Relaxed structures: Ce2Al2GeSi

Films of Ce2Al2GeSi with (010) faces were cut to different thicknesses. Each has the bulk's composition, and bare surfaces. Indices refer to the conventional cell of the ordered crystal (Imm2). On the tetragonal axes of the simpler crystal in which Si and Ge aren't told apart, (010) is of the type {100}. The in-plane lattice was held at the bulk's, and all atoms relaxed.

Ce2Al2GeSi (Imm2), spin-polarized, relaxed in PBE (VASP):
{"group": "Imm2", "cell": {"a": 4.218, "b": 4.234, "c": 14.728}, "sites": [["Al", "2a", 0, 0, 0.9599], ["Al", "2b", 0, 0.5, 0.7063], ["Ce", "2a", 0, 0, 0.3768], ["Ce", "2b", 0, 0.5, 0.1227], ["Ge", "2a", 0, 0, 0.7922], ["Si", "2b", 0, 0.5, 0.542]]}

The (010) surface of Ce2Al2GeSi (Imm2), 4.2 Å film, spin-polarized, relaxed in PBE (VASP):
12
Lattice="14.728 0 0 0 4.2179 0 0 0 15.1168" pbc="T T F"
Al 4.444 0 6.254
Ce 12.527 0 6.525
Ce 2.109 2.109 6.492
Ge 10.426 2.109 6.588
Al 7.937 2.109 6.932
Si 6.741 0 7.362
Si 14.105 2.109 7.754
Al 0.573 0 8.185
Ge 3.062 0 8.529
Ce 9.473 0 8.625
Ce 5.163 2.109 8.592
Al 11.808 2.109 8.863
